Crystal record: YInSc2Al2N6 (C2)

YInSc2Al2N6 was modelled from YScAlN3 (Imm2; itself made from ScN by substitution) by replacing 50% of the Y by In in an ordered pattern.

GPAW relaxed the cell in PBE, with GPAW's PBE PAW data sets, plane waves to 850 eV, Gaussian smearing of 0.02 eV. That geometry also served for the hybrid HSEsol (VASP). A copy was also relaxed with the machine-learned potential MACE-MPA-0+D3(BJ).

Computing times, on virtual CPUs of a shared server
Method | k-points | One run
PBE (GPAW) | 6×6×5 | 3.6 min on 8 CPUs
r2SCAN (VASP) | 6×6×5 | not given
HSEsol (VASP) | 3×3×3 | not given
MACE-MPA-0+D3(BJ) | n/a | under 1 s on 1 CPU
One run is the wall time to compute the 12-atom cell from scratch, at fixed geometry with those k-points, plus any analysis of its bands, orbitals and charges, which differs between methods.

The HSEsol k-mesh misses a band edge, which was reached by a step of 0.50 eV along the PBE bands.

{"space_group": "C2 (No. 5)", "abc_angstrom": [5.539, 9.524, 5.536], "angles": [90, 110.95, 90], "sites": [["N", "4c", 0.2482, 0.8115, 0.2466], ["N", "4c", 0.2503, 0.1766, 0.253], ["N", "4c", 0.2467, 0.0116, 0.7511], ["Al", "2a", 0, 0.6713, 0], ["Al", "2b", 0, 0.1676, 0.5], ["Sc", "2b", 0, 0.8314, 0.5], ["Sc", "2a", 0, 0.3289, 0], ["In", "2a", 0, 0.002, 0], ["Y", "2b", 0, 0.4994, 0.5]]}

At 0 K, MACE-MPA-0+D3(BJ) finds it unstable, with imaginary vibration at the zone centre (down to 154i cm⁻¹). Its PBE energy of mixing from YScAlN3 and InScAlN3 in the Imm2 structure is −12 meV/atom.

Band gap (eV): PBE gives 1.53, HSEsol gives 2.65
Formation energy (eV/atom): PBE gives −1.102, MACE-MPA-0+D3(BJ) gives −1.335
Volume per atom (Å³): PBE gives 11.36, MACE-MPA-0+D3(BJ) gives 11.05

In PBE the gap is indirect; the valence edge is mainly N p; the conduction edge is mainly Sc d and Y d.